Relaxed structures: ZrTiTa2N4

One point defect at a time was put into ZrTiTa2N4: N vacancy (next to 3 Ta, 1 Ti and 2 Zr); Ta-on-Ti antisite. The perfect cell has 32 atoms. Its lattice was held, and the atoms relaxed.

A neutral N vacancy (next to 3 Ta, 1 Ti and 2 Zr) in ZrTiTa2N4 (Pmm2), 32-atom cell, relaxed in r2SCAN:
31
Lattice="0 5.45 -5.2257 0 -5.45 -5.2257 -6.0059 0 -5.2257" pbc="T T T"
N -4.504 -1.319 -13.021
N -4.504 1.344 -13.026
Ta -6 0.011 -12.185
Ta -3.009 0.011 -12.185
Ta -4.504 -2.745 -11.304
Ta -4.504 2.754 -11.297
N -6.004 -1.337 -10.509
N -3.005 -1.337 -10.509
N -2.992 1.342 -10.492
Ti -4.504 0.028 -9.657
Ti -1.524 -0.019 -9.593
Zr -2.993 -2.709 -8.721
Zr -6.002 2.712 -8.702
Zr -3.006 2.712 -8.702
N -1.507 -4.132 -7.796
N -1.48 -1.312 -7.799
N -4.504 1.244 -7.806
N -1.496 1.318 -7.796
N -1.523 4.138 -7.799
Ta -2.988 -0.026 -6.93
Ta -1.519 -2.711 -6.098
Ta -1.484 2.739 -6.098
N -0.009 -4.113 -5.266
N -2.994 1.337 -5.266
N -0.011 1.342 -5.267
N -2.993 -1.328 -5.232
N -0.01 4.122 -5.232
Ti -4.504 0.004 -4.403
Ti -1.479 -0.019 -4.367
Zr -0.01 -2.709 -3.496
Ta -0.015 -0.026 -1.704

A neutral N vacancy (next to 3 Ta, 1 Ti and 2 Zr) in ZrTiTa2N4 (Pmm2), 32-atom cell, relaxed in PBEsol:
31
Lattice="0 5.4023 -5.1994 0 -5.4023 -5.1994 -5.9812 0 -5.1994" pbc="T T T"
N -4.486 -1.31 -12.961
N -4.486 1.336 -12.966
Ta -5.977 0.01 -12.129
Ta -2.995 0.01 -12.129
Ta -4.486 -2.723 -11.249
Ta -4.486 2.723 -11.242
N -5.978 -1.324 -10.45
N -2.994 -1.324 -10.45
N -2.979 1.33 -10.437
Ti -4.486 0.036 -9.611
Ti -1.515 -0.018 -9.536
Zr -2.98 -2.688 -8.678
Zr -5.977 2.687 -8.658
Zr -2.994 2.687 -8.658
N -1.478 -1.303 -7.766
N -4.486 1.231 -7.774
N -1.49 1.308 -7.762
N -1.513 4.1 -7.766
Ta -2.978 -0.022 -6.895
Ta -1.514 -2.686 -6.069
Ta -1.477 2.716 -6.069
N -0.013 -4.077 -5.234
N -2.984 -1.317 -5.203
N -2.978 1.325 -5.234
N -0.012 1.33 -5.237
N -0.007 4.085 -5.203
Ti -4.486 0.006 -4.371
Ti -1.476 -0.018 -4.337
Zr -0.011 -2.688 -3.479
N -1.5 1.308 -2.562
Ta -0.012 -0.022 -1.696

A neutral Ta-on-Ti antisite in ZrTiTa2N4 (Pmm2), 32-atom cell, relaxed in r2SCAN:
{"group": "Fmm2", "cell": {"a": 10.9, "b": 12.012, "c": 10.451}, "sites": [["N", "8d", 0.1206, 0, 0.8792], ["N", "8d", 0.1209, 0, 0.3775], ["N", "16e", 0.1209, 0.2499, 0.8793], ["N", "16e", 0.1222, 0.1253, 0.6211], ["N", "16e", 0.123, 0.1243, 0.1219], ["Ta", "4a", 0, 0, 0.2067], ["Ta", "8b", 0.25, 0.25, 0.0422], ["Ta", "8c", 0, 0.1245, 0.9596], ["Ta", "8c", 0, 0.1261, 0.46], ["Ta", "8d", 0.2483, 0, 0.5414], ["Ti", "4a", 0, 0, 0.7049], ["Ti", "8c", 0, 0.2498, 0.7066], ["Zr", "16e", 0.2481, 0.1254, 0.7916]]}

A neutral Ta-on-Ti antisite in ZrTiTa2N4 (Pmm2), 32-atom cell, relaxed in PBEsol:
{"group": "Fmm2", "cell": {"a": 10.805, "b": 11.962, "c": 10.399}, "sites": [["N", "8d", 0.1208, 0, 0.8787], ["N", "8d", 0.1211, 0, 0.3774], ["N", "16e", 0.121, 0.25, 0.3786], ["N", "16e", 0.1222, 0.1253, 0.6216], ["N", "16e", 0.123, 0.1247, 0.1221], ["Ta", "4a", 0, 0, 0.2069], ["Ta", "8b", 0.25, 0.25, 0.0421], ["Ta", "8c", 0, 0.1247, 0.959], ["Ta", "8c", 0, 0.1259, 0.46], ["Ta", "8d", 0.2484, 0, 0.5414], ["Ti", "4a", 0, 0, 0.7059], ["Ti", "8c", 0, 0.2495, 0.7072], ["Zr", "16e", 0.2482, 0.1253, 0.7915]]}
